Relaxed structures: CaO

In CaO, one O atom in 16 was replaced by N, F or P. All runs used one cell of 32 atoms, in which the atoms and the lattice relaxed.

CaO (P63/mmc), relaxed in r2SCAN:
{"group": "P6_3/mmc", "cell": {"a": 3.981, "c": 4.77}, "sites": [["Ca", "2d", "1/3", "2/3", 0.75], ["O", "2c", "1/3", "2/3", 0.25]]}

CaO (P63/mmc), relaxed in PBEsol:
{"group": "P6_3/mmc", "cell": {"a": 3.956, "c": 4.743}, "sites": [["Ca", "2c", "1/3", "2/3", 0.25], ["O", "2d", "1/3", "2/3", 0.75]]}

N substituting for O in CaO (P63/mmc), 1 in 16, spin-polarized, relaxed in r2SCAN (doubtful: the run may have ended in a false, metastable or unconverged electronic or spin state):
{"group": "P-6m2", "cell": {"a": 7.976, "c": 9.582}, "sites": [["Ca", "1e", "2/3", "1/3", 0], ["Ca", "1f", "2/3", "1/3", 0.5], ["Ca", "2g", 0, 0, 0.2548], ["Ca", "3j", 0.1696, 0.3392, 0], ["Ca", "3k", 0.1674, 0.3349, 0.5], ["Ca", "6n", 0.5002, 0.0005, 0.2506], ["N", "1a", 0, 0, 0], ["O", "1b", 0, 0, 0.5], ["O", "2i", "2/3", "1/3", 0.2499], ["O", "3j", 0.0003, 0.5002, 0], ["O", "3k", 0.5003, 0.0006, 0.5], ["O", "6n", 0.1677, 0.3353, 0.2511]]}

N substituting for O in CaO (P63/mmc), 1 in 16, spin-polarized, relaxed in PBEsol:
{"group": "P-6m2", "cell": {"a": 7.949, "c": 9.472}, "sites": [["Ca", "1e", "2/3", "1/3", 0], ["Ca", "1f", "2/3", "1/3", 0.5], ["Ca", "2g", 0, 0, 0.2516], ["Ca", "3j", 0.1711, 0.3423, 0], ["Ca", "3k", 0.1675, 0.3349, 0.5], ["Ca", "6n", 0.5006, 0.0012, 0.25], ["N", "1a", 0, 0, 0], ["O", "1b", 0, 0, 0.5], ["O", "2i", "2/3", "1/3", 0.2507], ["O", "3j", 0.5004, 0.0008, 0], ["O", "3k", 0.5001, 0.0002, 0.5], ["O", "6n", 0.1669, 0.3339, 0.2509]]}

F substituting for O in CaO (P63/mmc), 1 in 16, relaxed in r2SCAN:
{"group": "P-6m2", "cell": {"a": 8.021, "c": 9.539}, "sites": [["Ca", "1e", "2/3", "1/3", 0], ["Ca", "1f", "2/3", "1/3", 0.5], ["Ca", "2g", 0, 0, 0.2595], ["Ca", "3j", 0.1739, 0.3479, 0], ["Ca", "3k", 0.1684, 0.3369, 0.5], ["Ca", "6n", 0.5009, 0.0017, 0.251], ["F", "1a", 0, 0, 0], ["O", "1b", 0, 0, 0.5], ["O", "2i", "2/3", "1/3", 0.25], ["O", "3j", 0.0008, 0.5004, 0], ["O", "3k", 0.0009, 0.5005, 0.5], ["O", "6n", 0.1646, 0.3293, 0.2471]]}

F substituting for O in CaO (P63/mmc), 1 in 16, relaxed in PBEsol:
{"group": "P-6m2", "cell": {"a": 7.97, "c": 9.49}, "sites": [["Ca", "1e", "2/3", "1/3", 0], ["Ca", "1f", "2/3", "1/3", 0.5], ["Ca", "2g", 0, 0, 0.2597], ["Ca", "3j", 0.174, 0.3479, 0], ["Ca", "3k", 0.1685, 0.337, 0.5], ["Ca", "6n", 0.5008, 0.0017, 0.251], ["F", "1a", 0, 0, 0], ["O", "1b", 0, 0, 0.5], ["O", "2i", "2/3", "1/3", 0.2499], ["O", "3j", 0.0009, 0.5004, 0], ["O", "3k", 0.0009, 0.5004, 0.5], ["O", "6n", 0.1647, 0.3295, 0.2472]]}

P substituting for O in CaO (P63/mmc), 1 in 16, spin-polarized, relaxed in r2SCAN:
{"group": "P-6m2", "cell": {"a": 8.098, "c": 9.663}, "sites": [["Ca", "1e", "2/3", "1/3", 0], ["Ca", "1f", "2/3", "1/3", 0.5], ["Ca", "2g", 0, 0, 0.2696], ["Ca", "3j", 0.1853, 0.3705, 0], ["Ca", "3k", 0.1714, 0.3429, 0.5], ["Ca", "6n", 0.5021, 0.0041, 0.2517], ["O", "1b", 0, 0, 0.5], ["O", "2i", "2/3", "1/3", 0.2517], ["O", "3j", 0.5012, 0.0023, 0], ["O", "3k", 0.5011, 0.0022, 0.5], ["O", "6n", 0.1702, 0.3405, 0.2552], ["P", "1a", 0, 0, 0]]}

P substituting for O in CaO (P63/mmc), 1 in 16, spin-polarized, relaxed in PBEsol:
{"group": "P-6m2", "cell": {"a": 8.046, "c": 9.6}, "sites": [["Ca", "1e", "2/3", "1/3", 0], ["Ca", "1f", "2/3", "1/3", 0.5], ["Ca", "2g", 0, 0, 0.2693], ["Ca", "3j", 0.1851, 0.3702, 0], ["Ca", "3k", 0.1715, 0.3429, 0.5], ["Ca", "6n", 0.5021, 0.0042, 0.2515], ["O", "1b", 0, 0, 0.5], ["O", "2i", "2/3", "1/3", 0.2519], ["O", "3j", 0.5014, 0.0027, 0], ["O", "3k", 0.501, 0.0019, 0.5], ["O", "6n", 0.1701, 0.3402, 0.255], ["P", "1a", 0, 0, 0]]}

P substituting for O in CaO (P63/mmc), 1 in 16, spin-polarized, relaxed in HSE06:
{"group": "P-6m2", "cell": {"a": 8.106, "c": 9.668}, "sites": [["Ca", "1e", "2/3", "1/3", 0], ["Ca", "1f", "2/3", "1/3", 0.5], ["Ca", "2g", 0, 0, 0.27], ["Ca", "3j", 0.1852, 0.3704, 0], ["Ca", "3k", 0.1716, 0.3432, 0.5], ["Ca", "6n", 0.502, 0.004, 0.252], ["O", "1b", 0, 0, 0.5], ["O", "2i", "2/3", "1/3", 0.2516], ["O", "3j", 0.5007, 0.0015, 0], ["O", "3k", 0.5012, 0.0023, 0.5], ["O", "6n", 0.1703, 0.3406, 0.2555], ["P", "1a", 0, 0, 0]]}
